Relaxed structures from a DFT study of C on O's site in HfO2 (P21/c)

They can include metastable forms and reference structures, such as a clean host or a free molecule. Learned potentials proposed many of the starting structures, and made any amorphous part.

A periodic cell (CHf24O47, charge +4), relaxed in r2SCAN:
72
Lattice="5.9776 -5.1817 -5.2301 5.9776 5.1817 -5.2301 3.3847 0 10.4407" pbc="T T T"
O 8.499 0.894 -7.036
Hf 10.133 -0.159 -6.69
Hf 7.292 -2.747 -6.354
Hf 7.298 2.382 -6.296
O 9.018 -1.695 -6.027
O 10.813 1.288 -5.332
O 11.31 -1.279 -5.11
O 6.223 -1.241 -5.115
O 6.195 3.919 -5.088
O 8.047 -3.42 -4.399
O 8.019 1.768 -4.407
Hf 9.73 -2.304 -4.13
Hf 9.742 2.794 -4.132
Hf 6.854 0.248 -3.7
Hf 11.989 0.217 -3.717
O 8.575 -0.8 -3.442
O 5.564 -3.792 -2.699
O 10.409 1.354 -2.719
O 5.283 1.513 -2.71
O 10.876 -1.305 -2.522
O 5.73 -1.216 -2.5
O 6.224 4.121 -2.189
O 12.751 0.899 -1.884
O 2.457 0.904 -1.835
O 7.604 0.909 -1.789
Hf 14.433 -0.193 -1.594
C 7.295 4.638 -1.589
Hf 4.114 -0.206 -1.542
Hf 9.334 -0.184 -1.54
Hf 6.343 -2.637 -1.032
Hf 6.304 2.201 -1
O 8.18 -1.806 -0.926
O 7.914 3.757 -0.859
O 3.021 -1.697 -0.777
O 4.831 1.198 -0.078
O 9.986 1.274 -0.102
O 5.363 -1.274 0.109
O 10.477 -1.251 0.091
O 7.22 -3.544 0.646
O 7.237 1.711 0.754
O 12.352 1.681 0.783
Hf 8.908 -2.399 1.03
Hf 8.962 2.757 1.178
Hf 0.888 0.275 1.308
Hf 6.072 0.205 1.52
Hf 11.169 0.194 1.506
O 7.739 -0.904 1.765
O 2.653 -0.776 1.823
O 7.724 4.273 1.773
O 13.061 -0.849 1.853
O 9.528 -3.842 2.435
O 9.596 1.325 2.494
O 4.438 1.353 2.49
O 4.994 -1.331 2.713
O 10.069 -1.319 2.692
O 10.04 3.845 2.721
O 6.755 0.882 3.376
Hf 3.632 -0.159 3.624
Hf 8.471 -0.233 3.678
Hf 5.613 -2.84 4.146
Hf 5.561 2.426 4.077
O 7.287 -1.699 4.433
O 7.267 3.482 4.358
O 9.127 -3.903 5.043
O 4.003 1.258 5.052
O 9.101 1.252 5.088
O 4.401 -1.284 5.289
O 6.256 1.723 5.974
Hf 7.935 2.727 6.161
Hf 8.049 -2.33 6.298
Hf 5.102 0.211 6.728
O 6.813 -0.868 7.016

A periodic cell (CHf24O47, charge +4), relaxed in r2SCAN:
72
Lattice="5.9776 -5.1817 -5.2301 5.9776 5.1817 -5.2301 3.3847 0 10.4407" pbc="T T T"
O 8.551 0.956 -7.08
Hf 10.175 -0.21 -6.736
Hf 7.285 -2.797 -6.326
Hf 7.315 2.382 -6.318
O 8.977 -1.697 -6.002
O 10.886 1.316 -5.292
O 6.216 -1.259 -5.127
O 11.272 -1.28 -5.119
O 6.219 3.917 -5.147
O 8.039 -3.526 -4.375
O 8.055 1.72 -4.445
Hf 9.681 -2.366 -4.147
Hf 9.752 2.78 -4.147
Hf 6.852 0.246 -3.737
Hf 11.854 0.065 -3.604
O 8.53 -0.879 -3.384
O 5.522 -3.863 -2.682
O 5.265 1.345 -2.742
O 10.367 1.295 -2.7
O 5.733 -1.289 -2.539
O 10.83 -1.341 -2.478
O 5.809 3.864 -2.504
O 12.813 1.008 -2.024
O 2.474 0.908 -1.86
O 7.606 0.975 -1.843
Hf 4.137 -0.192 -1.564
Hf 14.444 -0.203 -1.585
Hf 9.257 -0.186 -1.512
Hf 6.305 -2.623 -1.135
Hf 6.279 2.345 -1.139
O 8.113 -1.811 -0.801
C 7.703 -4.776 -0.699
O 3.011 -1.65 -0.722
O 7.876 4.304 -0.599
O 4.865 1.251 -0.16
O 9.976 1.276 -0.118
O 5.384 -1.256 0.067
O 10.465 -1.241 0.108
O 7.359 -4.088 0.372
O 7.262 1.766 0.629
O 12.374 1.637 0.7
Hf 9.047 -2.343 1.054
Hf 8.944 2.788 1.17
Hf 0.855 0.123 1.419
Hf 6.138 0.255 1.415
Hf 11.162 0.23 1.508
O 7.744 -0.957 1.748
O 12.84 -0.888 1.862
O 7.602 4.119 1.949
O 2.584 -0.875 1.981
O 9.538 -3.851 2.404
O 4.514 1.322 2.413
O 9.581 1.341 2.483
O 5.055 -1.384 2.625
O 10.053 -1.332 2.703
O 10.035 3.87 2.693
O 6.818 0.928 3.291
Hf 3.726 -0.177 3.535
Hf 8.482 -0.227 3.687
Hf 5.605 -2.85 4.117
Hf 5.666 2.406 4.11
O 7.256 -1.655 4.442
O 7.245 3.587 4.499
O 4.099 1.271 5.029
O 9.118 -3.926 5.071
O 9.128 1.266 5.074
O 4.398 -1.299 5.242
O 6.359 1.687 5.971
Hf 8.045 -2.366 6.257
Hf 8.013 2.818 6.297
Hf 5.155 0.213 6.704
O 6.793 -0.942 7.041

A periodic cell (CHf24O47, charge +1, atomic moments summing to 0.7 μB), relaxed in r2SCAN:
72
Lattice="5.9776 -5.1817 -5.2301 5.9776 5.1817 -5.2301 3.3847 0 10.4407" pbc="T T T"
O 8.477 0.843 -7.048
Hf 10.164 -0.234 -6.723
Hf 7.302 2.349 -6.337
O 8.979 -1.779 -5.944
O 10.85 1.264 -5.362
O 6.252 -1.296 -5.11
O 11.33 -1.244 -5.11
O 6.183 3.839 -5.15
O 8.054 1.692 -4.474
Hf 9.759 2.787 -4.174
Hf 9.832 -2.324 -4.071
O 8.06 -3.493 -3.869
Hf 6.879 0.223 -3.711
Hf 12.014 0.244 -3.743
O 8.611 -0.834 -3.411
O 10.461 1.353 -2.757
O 5.313 -3.895 -2.716
O 5.292 1.335 -2.728
O 5.762 -1.303 -2.517
O 10.914 -1.316 -2.497
O 5.782 3.846 -2.488
C 7.934 -3.664 -2.447
O 7.652 0.96 -1.872
O 12.796 0.95 -1.895
O 2.467 0.882 -1.746
Hf 14.437 -0.232 -1.565
Hf 4.189 -0.196 -1.517
Hf 9.332 -0.176 -1.535
Hf 6.44 -2.723 -1.122
Hf 6.442 2.366 -1.089
O 3.03 -1.729 -0.825
O 8.099 3.585 -0.794
O 8.072 -1.506 -0.695
O 4.867 1.28 -0.115
O 10.014 1.284 -0.149
O 10.474 -1.259 0.098
O 5.333 -1.236 0.105
O 7.289 -3.593 0.593
O 7.234 1.68 0.746
O 12.354 1.666 0.759
Hf 8.902 -2.363 1.025
Hf 8.911 2.822 1.059
Hf 0.777 0.038 1.495
Hf 6.047 0.212 1.5
Hf 11.142 0.215 1.491
O 2.56 -0.941 1.795
O 12.823 -0.927 1.841
O 7.7 4.267 1.828
O 7.679 -0.969 1.872
O 9.546 -3.84 2.453
O 4.537 1.337 2.47
O 9.568 1.324 2.456
O 4.908 -1.314 2.719
O 10.039 -1.339 2.693
O 10.028 3.848 2.707
O 6.801 0.899 3.388
Hf 3.363 -0.22 3.62
Hf 8.459 -0.222 3.691
Hf 10.634 -2.749 4.042
Hf 5.598 -2.793 4.121
Hf 5.581 2.366 4.119
O 7.255 3.499 4.437
O 7.302 -1.701 4.465
O 9.247 -3.955 5.102
O 9.113 1.225 5.096
O 4.003 1.257 5.055
O 4.503 -1.26 5.333
O 6.306 1.683 6.011
Hf 8.044 -2.367 6.326
Hf 7.991 2.757 6.295
Hf 5.123 0.196 6.738
O 6.836 -0.885 7.042

A periodic cell (CHf24O47, charge +1, atomic moments summing to 0.6 μB), relaxed in r2SCAN:
72
Lattice="5.9776 -5.1817 -5.2301 5.9776 5.1817 -5.2301 3.3847 0 10.4407" pbc="T T T"
O 8.467 0.878 -7.02
Hf 10.168 -0.234 -6.744
Hf 7.316 -2.779 -6.304
Hf 7.326 2.399 -6.301
O 9.039 -1.728 -6.024
O 10.754 1.247 -5.303
O 6.25 -1.232 -5.107
O 11.359 -1.247 -5.114
O 6.25 3.985 -5.088
O 8.085 -3.456 -4.44
O 8.026 1.79 -4.351
Hf 9.805 -2.378 -4.127
Hf 9.734 2.863 -4.098
Hf 6.876 -4.894 -3.689
Hf 6.891 0.221 -3.693
Hf 12.009 0.215 -3.702
O 8.632 -0.829 -3.444
O 5.287 -3.846 -2.697
O 10.397 1.326 -2.697
O 5.346 1.378 -2.718
O 5.77 -1.301 -2.509
O 10.95 -1.325 -2.507
O 5.827 3.909 -2.473
O 2.509 0.897 -1.8
O 12.736 0.867 -1.805
C 8.02 -3.665 -1.715
O 7.604 0.765 -1.717
Hf 9.407 -0.165 -1.592
Hf 14.466 -0.198 -1.527
Hf 4.222 -0.148 -1.519
O 8.3 -2.358 -1.158
Hf 6.172 -2.769 -1.087
Hf 6.481 2.412 -1.082
O 3.074 -1.693 -0.773
O 8.183 3.531 -0.816
O 4.902 1.298 -0.121
O 10.01 1.276 -0.128
O 5.349 -1.194 0.128
O 10.349 -1.245 0.064
O 7.109 -3.402 0.818
O 12.316 1.729 0.805
O 7.216 1.78 0.804
Hf 8.907 -2.468 1.085
Hf 8.938 2.841 1.083
Hf 6.081 0.247 1.503
Hf 11.112 0.22 1.507
O 7.801 -0.854 1.692
O 12.839 -0.863 1.796
O 7.766 4.354 1.795
O 2.595 -0.797 1.889
O 9.55 -3.834 2.501
O 4.563 1.35 2.488
O 9.571 1.353 2.479
O 4.982 -1.343 2.704
O 10.071 -1.338 2.706
O 10.063 3.863 2.736
O 6.811 0.863 3.414
Hf 3.476 -0.202 3.718
Hf 8.521 -0.196 3.672
Hf 5.614 -2.797 4.145
Hf 5.632 2.374 4.138
O 7.339 -1.713 4.391
O 7.325 3.475 4.415
O 9.137 -3.897 5.124
O 9.15 1.273 5.095
O 4.107 1.234 5.165
O 4.555 -1.262 5.351
O 6.369 1.745 6.036
Hf 8.033 -2.345 6.284
Hf 8.072 2.838 6.315
Hf 5.187 0.228 6.759
O 6.885 -0.843 7.029

A periodic cell (CHf24O47, charge +1, atomic moments summing to 0.7 μB), relaxed in r2SCAN:
72
Lattice="5.9776 -5.1817 -5.2301 5.9776 5.1817 -5.2301 3.3847 0 10.4407" pbc="T T T"
O 8.516 0.859 -7.045
Hf 10.241 -0.172 -6.698
Hf 7.314 -2.778 -6.351
Hf 7.313 2.344 -6.32
O 9.041 -1.708 -6.052
O 10.715 1.304 -5.301
O 6.225 -1.255 -5.13
O 11.311 -1.296 -5.098
O 6.165 3.883 -5.097
O 8.026 -3.416 -4.411
O 7.998 1.752 -4.402
Hf 9.755 -2.365 -4.15
Hf 9.742 2.79 -4.122
Hf 12.005 0.207 -3.772
Hf 6.866 0.217 -3.687
O 8.591 -0.831 -3.464
O 5.362 -3.79 -2.79
O 10.397 1.303 -2.719
O 5.369 1.578 -2.735
O 10.888 -1.363 -2.537
O 5.753 -1.276 -2.503
O 6.264 4.278 -2.133
O 12.713 0.82 -1.852
O 7.572 0.768 -1.753
O 2.489 0.878 -1.825
Hf 14.423 -0.226 -1.589
C 7.004 -5.003 -1.495
Hf 4.18 -0.224 -1.518
Hf 9.334 -0.249 -1.548
Hf 6.372 -2.815 -1.059
Hf 6.495 2.337 -1.03
O 8.202 -1.896 -0.937
O 8.305 3.267 -0.869
O 3.021 -1.711 -0.813
O 4.874 1.219 -0.115
O 10.018 1.19 -0.102
O 5.343 -1.292 0.098
O 10.484 -1.3 0.086
O 7.113 -3.37 0.848
O 7.173 1.724 0.831
O 12.334 1.683 0.776
Hf 8.893 -2.408 1.047
Hf 8.941 2.753 1.084
Hf 0.902 0.226 1.361
Hf 5.992 0.182 1.508
Hf 11.184 0.174 1.508
O 2.641 -0.793 1.747
O 7.753 -0.847 1.724
O 7.767 4.328 1.708
O 13.042 -0.889 1.824
O 9.537 -3.86 2.448
O 4.388 1.302 2.485
O 9.605 1.296 2.473
O 4.921 -1.373 2.711
O 10.061 -1.351 2.683
O 10.039 3.821 2.721
O 6.723 0.826 3.39
Hf 8.459 -0.241 3.643
Hf 3.36 -0.283 3.68
Hf 5.575 -2.856 4.12
Hf 5.5 2.333 4.062
O 7.251 3.411 4.299
O 7.303 -1.758 4.358
O 9.13 -3.933 5.021
O 3.931 1.195 5.068
O 9.095 1.219 5.062
O 4.526 -1.3 5.335
O 6.238 1.687 5.959
Hf 7.929 2.703 6.136
Hf 8.038 -2.346 6.27
Hf 5.101 0.172 6.73
O 6.864 -0.843 6.997

A periodic cell (CHf24O47, charge +3, atomic moments summing to 0.7 μB), relaxed in r2SCAN:
72
Lattice="5.9776 -5.1817 -5.2301 5.9776 5.1817 -5.2301 3.3847 0 10.4407" pbc="T T T"
O 8.499 0.876 -7.035
Hf 10.155 -0.186 -6.686
Hf 7.292 -2.779 -6.339
Hf 7.309 2.363 -6.296
O 9.01 -1.711 -6.023
O 10.788 1.275 -5.32
O 6.222 -1.253 -5.109
O 11.281 -1.3 -5.077
O 6.186 3.9 -5.087
O 8.036 -3.447 -4.389
O 8.022 1.746 -4.409
Hf 9.719 -2.333 -4.118
Hf 9.749 2.785 -4.133
Hf 6.853 0.237 -3.689
Hf 11.991 0.201 -3.723
O 8.568 -0.819 -3.43
O 5.499 -3.787 -2.723
O 10.41 1.333 -2.714
O 5.301 1.505 -2.716
O 5.75 -1.25 -2.489
O 10.871 -1.327 -2.509
O 6.149 4.149 -2.198
O 2.473 0.89 -1.836
O 7.616 0.915 -1.784
O 12.733 0.854 -1.848
Hf 14.431 -0.21 -1.57
Hf 4.148 -0.223 -1.536
Hf 9.327 -0.206 -1.531
C 7.099 4.883 -1.4
Hf 6.367 -2.738 -1.033
Hf 6.345 2.277 -1.029
O 8.188 -1.844 -0.92
O 3.027 -1.71 -0.789
O 7.883 3.906 -0.833
O 4.863 1.203 -0.101
O 9.98 1.255 -0.098
O 5.373 -1.298 0.097
O 10.478 -1.263 0.098
O 7.236 1.735 0.747
O 7.173 -3.462 0.772
O 12.338 1.679 0.788
Hf 8.905 -2.405 1.049
Hf 8.955 2.762 1.177
Hf 0.897 0.218 1.368
Hf 6.066 0.204 1.497
Hf 11.168 0.184 1.515
O 7.759 -0.867 1.746
O 13.018 -0.874 1.844
O 2.66 -0.805 1.799
O 7.728 4.275 1.793
O 9.533 -3.857 2.449
O 4.427 1.331 2.48
O 9.591 1.324 2.497
O 4.991 -1.345 2.708
O 10.059 -1.336 2.706
O 10.047 3.835 2.726
O 6.749 0.873 3.365
Hf 3.563 -0.196 3.613
Hf 8.464 -0.239 3.678
Hf 5.607 -2.856 4.144
Hf 5.543 2.392 4.081
O 7.289 -1.72 4.411
O 7.262 3.452 4.355
O 9.125 -3.924 5.056
O 3.986 1.233 5.059
O 9.101 1.236 5.087
O 4.395 -1.307 5.284
O 6.26 1.694 5.968
Hf 7.932 2.72 6.168
Hf 8.053 -2.352 6.302
Hf 5.106 0.193 6.733
O 6.828 -0.876 7.012

A periodic cell (CHf24O47, charge +3, atomic moments summing to 0.7 μB), relaxed in r2SCAN:
72
Lattice="5.9776 -5.1817 -5.2301 5.9776 5.1817 -5.2301 3.3847 0 10.4407" pbc="T T T"
O 8.53 0.936 -7.074
Hf 10.171 -0.219 -6.735
Hf 7.286 -2.798 -6.32
Hf 7.32 2.378 -6.311
O 8.977 -1.708 -5.995
O 10.863 1.299 -5.301
O 6.212 -1.257 -5.12
O 11.253 -1.287 -5.107
O 6.227 3.923 -5.128
O 8.051 1.725 -4.442
O 8.021 -3.504 -4.345
Hf 9.693 -2.375 -4.129
Hf 9.75 2.798 -4.133
Hf 11.901 0.096 -3.656
Hf 6.856 0.247 -3.724
O 8.545 -0.867 -3.391
O 5.441 -3.847 -2.722
O 5.287 1.347 -2.728
O 10.396 1.296 -2.719
O 5.754 -1.299 -2.521
O 10.86 -1.333 -2.485
O 5.778 3.865 -2.506
O 12.822 1.008 -2.021
O 2.495 0.903 -1.838
O 7.637 0.999 -1.842
Hf 14.451 -0.206 -1.577
Hf 4.176 -0.2 -1.545
Hf 9.274 -0.196 -1.523
Hf 6.318 -2.716 -1.135
Hf 6.33 2.381 -1.115
C 7.533 -4.786 -0.835
O 8.116 -1.808 -0.831
O 3.023 -1.657 -0.728
O 7.827 4.228 -0.669
O 4.886 1.255 -0.143
O 9.978 1.275 -0.134
O 5.393 -1.285 0.084
O 10.443 -1.259 0.111
O 7.431 -4.041 0.382
O 12.36 1.638 0.706
O 7.263 1.745 0.657
Hf 8.997 -2.386 1.03
Hf 8.94 2.796 1.164
Hf 6.1 0.236 1.441
Hf 0.854 0.133 1.455
Hf 11.145 0.218 1.509
O 7.711 -0.988 1.757
O 12.819 -0.9 1.86
O 7.622 4.13 1.943
O 2.579 -0.871 1.956
O 9.56 -3.861 2.421
O 4.483 1.312 2.45
O 9.572 1.336 2.474
O 5.006 -1.371 2.662
O 10.036 -1.34 2.707
O 10.039 3.862 2.71
O 6.816 0.925 3.3
Hf 3.64 -0.187 3.628
Hf 8.479 -0.234 3.682
Hf 5.607 -2.85 4.111
Hf 5.655 2.398 4.11
O 7.255 -1.657 4.446
O 7.251 3.577 4.5
O 9.121 -3.925 5.068
O 4.124 1.269 5.055
O 9.128 1.264 5.075
O 4.413 -1.298 5.275
O 6.374 1.684 5.979
Hf 8.043 -2.368 6.27
Hf 8.022 2.815 6.305
Hf 5.171 0.219 6.729
O 6.812 -0.935 7.054

A periodic cell (CHf24O47, charge +2), relaxed in r2SCAN:
72
Lattice="5.9776 -5.1817 -5.2301 5.9776 5.1817 -5.2301 3.3847 0 10.4407" pbc="T T T"
O 8.494 0.9 -7.052
Hf 10.168 -0.253 -6.747
Hf 7.299 -2.8 -6.268
Hf 7.296 2.361 -6.319
O 9 -1.709 -5.983
O 10.77 1.259 -5.312
O 6.202 -1.262 -5.072
O 11.328 -1.253 -5.138
O 6.185 3.915 -5.135
O 8.055 -3.523 -4.437
O 8.001 1.737 -4.383
Hf 9.77 -2.4 -4.118
Hf 9.683 2.823 -4.093
Hf 6.822 0.223 -3.681
Hf 11.984 0.212 -3.733
O 8.532 -0.904 -3.413
O 5.438 -3.877 -2.671
O 10.378 1.302 -2.724
O 5.283 1.353 -2.722
O 10.996 -1.294 -2.557
O 5.725 -1.309 -2.467
O 5.802 3.874 -2.513
O 12.752 0.913 -1.884
O 8.004 -3.569 -1.822
O 7.596 0.813 -1.762
O 2.491 0.902 -1.821
C 8.478 -2.378 -1.569
Hf 9.369 -0.242 -1.595
Hf 14.409 -0.237 -1.557
Hf 4.172 -0.165 -1.505
Hf 6.451 2.391 -1.096
Hf 6.207 -2.724 -1.027
O 8.133 3.574 -0.804
O 3.008 -1.681 -0.738
O 9.999 1.24 -0.127
O 4.882 1.28 -0.115
O 10.295 -1.294 0.103
O 5.325 -1.24 0.143
O 7.192 -3.429 0.703
O 7.201 1.747 0.786
O 12.323 1.67 0.787
Hf 8.91 2.818 1.077
Hf 8.921 -2.45 1.212
Hf 0.825 0.159 1.414
Hf 6.055 0.246 1.507
Hf 11.089 0.213 1.523
O 7.735 -0.897 1.755
O 12.799 -0.903 1.825
O 7.741 4.333 1.782
O 2.549 -0.812 1.919
O 9.547 -3.856 2.528
O 4.49 1.288 2.483
O 9.547 1.328 2.485
O 4.92 -1.368 2.736
O 10.028 3.838 2.72
O 10.03 -1.341 2.755
O 6.753 0.875 3.403
Hf 3.495 -0.258 3.714
Hf 8.455 -0.209 3.706
Hf 5.589 -2.846 4.147
Hf 5.526 2.379 4.114
O 7.29 -1.718 4.434
O 7.227 3.489 4.426
O 9.092 -3.939 5.106
O 3.983 1.227 5.146
O 9.103 1.256 5.097
O 4.52 -1.275 5.328
O 6.287 1.714 6.003
Hf 8.019 -2.371 6.307
Hf 7.985 2.792 6.295
Hf 5.15 0.2 6.759
O 6.835 -0.89 7.051

A periodic cell (CHf24O47, charge +4), relaxed in HSE06:
72
Lattice="5.9776 -5.1817 -5.2301 5.9776 5.1817 -5.2301 3.3847 0 10.4407" pbc="T T T"
O 8.437 0.827 -7.029
Hf 10.107 -0.28 -6.746
Hf 7.298 2.365 -6.324
O 9.003 -1.845 -5.951
O 10.707 1.252 -5.286
O 11.385 -1.221 -5.173
O 6.281 -1.282 -5.122
O 6.168 3.897 -5.131
O 7.932 1.838 -4.33
Hf 9.944 -2.278 -4.129
Hf 9.657 2.837 -4.096
Hf 6.891 0.183 -3.714
Hf 12.039 0.238 -3.725
O 8.02 -3.266 -3.558
O 8.752 -0.67 -3.576
O 5.311 1.322 -2.711
O 10.448 1.369 -2.709
O 5.371 -3.921 -2.618
O 5.749 -1.344 -2.506
O 10.993 -1.298 -2.547
O 5.782 3.836 -2.518
C 8.131 -3.38 -2.261
O 12.809 0.954 -1.908
Hf 9.423 -0.096 -1.653
O 7.583 0.708 -1.724
O 2.438 0.863 -1.724
O 8.266 -2.291 -1.554
Hf 14.443 -0.23 -1.55
Hf 4.168 -0.157 -1.533
Hf 6.465 2.34 -1.103
Hf 6.076 -2.749 -0.999
O 8.152 3.51 -0.859
O 3.052 -1.744 -0.786
O 4.858 1.282 -0.086
O 10.04 1.276 -0.145
O 10.25 -1.28 0
O 5.312 -1.243 0.119
O 7.202 -3.489 0.552
O 12.384 1.653 0.77
O 7.184 1.751 0.784
Hf 8.915 -2.474 1.09
Hf 8.909 2.802 1.067
Hf 0.765 0.031 1.516
Hf 6.038 0.235 1.517
Hf 11.109 0.211 1.475
O 7.711 -0.933 1.68
O 12.792 -0.939 1.837
O 2.579 -0.735 1.846
O 7.758 4.335 1.786
O 9.557 1.32 2.45
O 9.533 -3.835 2.486
O 4.48 1.37 2.525
O 4.916 -1.318 2.727
O 10.023 -1.345 2.651
O 10.028 3.838 2.724
O 6.77 0.866 3.386
Hf 3.466 -0.258 3.731
Hf 8.472 -0.189 3.655
Hf 10.629 -2.722 4.022
Hf 5.638 -2.791 4.147
Hf 5.586 2.371 4.138
O 7.354 -1.713 4.431
O 7.247 3.498 4.431
O 3.994 1.217 5.123
O 9.107 1.226 5.083
O 9.318 -3.923 5.165
O 4.525 -1.274 5.333
O 6.275 1.712 6.027
Hf 8.057 -2.361 6.302
Hf 7.998 2.739 6.293
Hf 5.141 0.174 6.763
O 6.851 -0.874 7.036

A periodic cell (CHf24O47, charge +3, net moment 1 μB), relaxed in HSE06:
72
Lattice="5.9776 -5.1817 -5.2301 5.9776 5.1817 -5.2301 3.3847 0 10.4407" pbc="T T T"
O 8.425 0.822 -7.018
Hf 10.102 -0.278 -6.727
Hf 7.299 2.373 -6.321
O 8.984 -1.847 -5.937
O 10.726 1.245 -5.304
O 11.357 -1.24 -5.156
O 6.272 -1.27 -5.137
O 6.18 3.922 -5.119
O 7.956 1.829 -4.346
Hf 9.891 -2.321 -4.091
Hf 9.69 2.837 -4.117
Hf 6.889 0.195 -3.715
Hf 12.014 0.225 -3.728
O 8.02 -3.286 -3.497
O 8.724 -0.693 -3.546
O 5.296 -3.908 -2.659
O 5.313 1.341 -2.716
O 10.431 1.35 -2.713
O 5.75 -1.334 -2.527
O 10.969 -1.316 -2.538
O 5.787 3.867 -2.504
C 8.078 -3.447 -2.121
O 12.787 0.929 -1.888
O 7.58 0.733 -1.732
O 2.442 0.867 -1.735
Hf 14.445 -0.223 -1.557
Hf 9.398 -0.135 -1.632
Hf 4.182 -0.164 -1.533
O 8.28 -2.265 -1.394
Hf 6.141 -2.778 -1.069
Hf 6.459 2.361 -1.097
O 8.148 3.531 -0.853
O 3.051 -1.733 -0.794
O 4.854 1.28 -0.098
O 10.024 1.274 -0.15
O 10.304 -1.266 0.018
O 5.334 -1.242 0.096
O 7.176 -3.502 0.609
O 12.366 1.664 0.767
O 7.191 1.752 0.774
Hf 8.898 -2.476 1.033
Hf 8.912 2.813 1.058
Hf 0.775 0.089 1.534
Hf 6.05 0.226 1.492
Hf 11.106 0.21 1.473
O 7.737 -0.92 1.666
O 12.789 -0.94 1.844
O 2.577 -0.748 1.834
O 7.746 4.324 1.794
O 9.56 1.328 2.446
O 9.526 -3.833 2.459
O 4.544 1.352 2.501
O 10.025 -1.347 2.642
O 4.921 -1.326 2.707
O 10.031 3.845 2.719
O 6.795 0.861 3.381
Hf 8.483 -0.193 3.648
Hf 3.457 -0.229 3.701
Hf 10.624 -2.721 4.005
Hf 5.62 -2.797 4.135
Hf 5.602 2.362 4.124
O 7.348 -1.721 4.409
O 7.265 3.494 4.427
O 9.313 -3.911 5.147
O 4.032 1.217 5.114
O 9.114 1.237 5.081
O 4.526 -1.271 5.327
O 6.301 1.709 6.02
Hf 8.049 -2.358 6.29
Hf 8.01 2.762 6.295
Hf 5.146 0.183 6.751
O 6.854 -0.871 7.028

A periodic cell (CHf24O47, charge +2), relaxed in HSE06:
72
Lattice="5.9776 -5.1817 -5.2301 5.9776 5.1817 -5.2301 3.3847 0 10.4407" pbc="T T T"
O 8.547 0.901 -7.061
Hf 10.248 -0.208 -6.747
Hf 7.318 -2.8 -6.336
Hf 7.341 2.353 -6.304
O 9.022 -1.716 -6.035
O 10.756 1.299 -5.304
O 6.223 3.916 -5.163
O 6.225 -1.263 -5.12
O 11.281 -1.302 -5.118
O 8.035 -3.487 -4.384
O 8.031 1.744 -4.413
Hf 9.718 -2.345 -4.139
Hf 9.765 2.805 -4.126
Hf 6.863 0.224 -3.707
Hf 11.981 0.192 -3.744
O 8.571 -0.846 -3.414
O 5.482 -3.884 -2.734
O 5.275 1.316 -2.727
O 10.424 1.338 -2.721
O 5.773 -1.351 -2.505
O 10.889 -1.311 -2.52
O 5.811 3.82 -2.549
O 12.751 0.883 -1.881
O 2.506 0.874 -1.838
O 7.642 0.986 -1.829
Hf 14.451 -0.206 -1.594
Hf 4.205 -0.254 -1.547
Hf 9.321 -0.197 -1.535
C 7.29 -4.973 -1.062
Hf 6.301 2.334 -1.117
Hf 6.407 -2.832 -1.039
O 8.179 -1.781 -0.872
O 7.764 4.204 -0.805
O 3.02 -1.678 -0.745
O 4.876 1.225 -0.134
O 9.973 1.285 -0.115
O 5.393 -1.289 0.09
O 10.487 -1.238 0.087
O 7.244 1.779 0.678
O 7.242 -3.499 0.774
O 12.335 1.689 0.754
Hf 8.946 -2.37 1.049
Hf 8.968 2.75 1.184
Hf 0.875 0.137 1.385
Hf 6.088 0.23 1.462
Hf 11.172 0.198 1.514
O 7.769 -0.855 1.753
O 12.87 -0.879 1.808
O 7.716 4.246 1.808
O 2.599 -0.839 1.9
O 9.573 -3.852 2.443
O 9.589 1.325 2.505
O 4.469 1.351 2.458
O 4.998 -1.329 2.682
O 10.051 -1.335 2.71
O 10.064 3.832 2.702
O 6.785 0.912 3.335
Hf 3.58 -0.131 3.628
Hf 8.475 -0.227 3.688
Hf 5.606 -2.843 4.116
Hf 5.622 2.427 4.104
O 7.28 -1.692 4.422
O 7.305 3.493 4.42
O 9.129 -3.932 5.058
O 9.13 1.247 5.093
O 4.069 1.281 5.068
O 4.355 -1.287 5.266
O 6.342 1.702 5.988
Hf 8.069 -2.38 6.287
Hf 8.03 2.79 6.28
Hf 5.16 0.215 6.731
O 6.833 -0.924 7.026

A periodic cell (CHf24O47, charge +1, net moment 1 μB), relaxed in HSE06:
72
Lattice="5.9776 -5.1817 -5.2301 5.9776 5.1817 -5.2301 3.3847 0 10.4407" pbc="T T T"
O 8.517 0.869 -7.042
Hf 10.257 -0.203 -6.759
Hf 7.318 -2.804 -6.318
Hf 7.341 2.359 -6.296
O 9.027 -1.726 -6.039
O 10.771 1.279 -5.31
O 6.228 -1.258 -5.12
O 11.288 -1.284 -5.121
O 6.237 3.922 -5.133
O 8.025 -3.462 -4.361
O 8.034 1.743 -4.404
Hf 9.732 -2.344 -4.142
Hf 9.792 2.796 -4.142
Hf 6.866 0.215 -3.702
Hf 12.012 0.203 -3.746
O 8.585 -0.842 -3.415
O 5.382 -3.863 -2.748
O 5.285 1.298 -2.729
O 10.428 1.33 -2.719
O 5.748 3.77 -2.57
O 5.792 -1.362 -2.507
O 10.903 -1.318 -2.522
O 12.73 0.835 -1.823
O 2.504 0.86 -1.818
O 7.64 0.959 -1.809
Hf 14.464 -0.204 -1.558
Hf 4.229 -0.257 -1.544
Hf 9.33 -0.206 -1.533
C 7.299 -4.978 -1.29
Hf 6.336 2.361 -1.121
Hf 6.44 -2.885 -1.035
O 8.201 -1.818 -0.878
O 7.754 4.12 -0.901
O 3.054 -1.724 -0.792
O 4.882 1.24 -0.131
O 9.959 1.29 -0.12
O 5.396 -1.273 0.082
O 10.486 -1.232 0.088
O 7.232 1.806 0.707
O 12.303 1.723 0.776
O 7.146 -3.359 0.902
Hf 8.923 -2.371 1.066
Hf 8.961 2.776 1.17
Hf 0.908 0.143 1.485
Hf 6.075 0.233 1.463
Hf 11.158 0.206 1.518
O 7.799 -0.79 1.731
O 12.851 -0.869 1.781
O 2.661 -0.842 1.809
O 7.751 4.3 1.794
O 9.566 -3.851 2.463
O 9.577 1.347 2.507
O 4.461 1.353 2.468
O 5.005 -1.337 2.681
O 10.044 -1.339 2.716
O 10.069 3.838 2.711
O 6.764 0.893 3.359
Hf 3.541 -0.143 3.628
Hf 8.475 -0.218 3.686
Hf 5.604 -2.84 4.113
Hf 5.606 2.42 4.115
O 7.298 -1.715 4.391
O 7.323 3.457 4.399
O 9.128 -3.928 5.08
O 9.127 1.244 5.099
O 4.047 1.275 5.084
O 4.372 -1.282 5.269
O 6.323 1.714 6.004
Hf 8.07 -2.384 6.294
Hf 8.033 2.787 6.28
Hf 5.157 0.217 6.742
O 6.851 -0.897 7.009
